Crystal record: Hf4CO3 (Pm-3m)

This crystal was derived from Hf4CN3 (Pm-3m) by replacing N by O.

Method
Our DFT code relaxed the cell in PBEsol, with our DFT code's soft PAW datasets, plane waves to 420 eV, Gaussian smearing of 0.1 eV. A copy was also relaxed with the hybrid HSE06 (our DFT code) and the machine-learned potential SevenNet-l3i5.

Computing times, on virtual CPUs of a shared AMD EPYC server
Method | k-points | One run
PBEsol (our DFT code) | 9×9×9 | 18 s on 1 CPU
r2SCAN (our DFT code) | 9×9×9 | 32 s on 1 CPU
MS0 (VASP) | 9×9×9 | not given
HSE06 (our DFT code) | 7×7×7 | 35 s on 6 CPUs
SevenNet-l3i5 | n/a | under 1 s on 1 CPU
One run is the wall time to compute the 8-atom cell from scratch, at fixed geometry with those k-points, plus any analysis of its bands, orbitals and charges, which differs between methods.

A machine-learned potential finds that this structure, once disturbed, distorts and gains at least 77 meV per atom. The formation energy's elemental references include diamond-cubic C. HSE06 tends to make a metal's bands too wide and its moments too large, so a GGA is often nearer to measurement. The density of states is a broadened average over interpolated bands, and can be 20% or more from the value at the Fermi level itself.

Properties
Property | Method and value
Formation energy (eV/atom) | PBEsol gives −1.945, HSE06 gives −1.826, SevenNet-l3i5 gives −1.923
Volume per atom (Å³) | PBEsol gives 11.68, HSE06 gives 11.81, SevenNet-l3i5 gives 12.07
Bulk modulus (GPa) | PBEsol gives 229, HSE06 gives 231, SevenNet-l3i5 gives 318
Density of states at E_F (states/eV per atom) | PBEsol gives 0.44, HSE06 gives 0.34
Shear modulus (GPa) | PBEsol gives 80, HSE06 gives 85, SevenNet-l3i5 gives 65

It has no band gap in PBEsol, and the states at the Fermi level are mainly Hf d. It has none in HSE06 either.

Stability
At 0 K, PBEsol finds it unstable, with imaginary vibration at the zone centre (down to 165i cm⁻¹).

Structure
{"space_group": "Pm-3m (No. 221)", "abc_angstrom": [4.538, 4.538, 4.538], "angles": [90, 90, 90], "sites": [["C", "1b", 0.5, 0.5, 0.5], ["O", "3d", 0, 0, 0.5], ["Hf", "1a", 0, 0, 0], ["Hf", "3c", 0, 0.5, 0.5]]}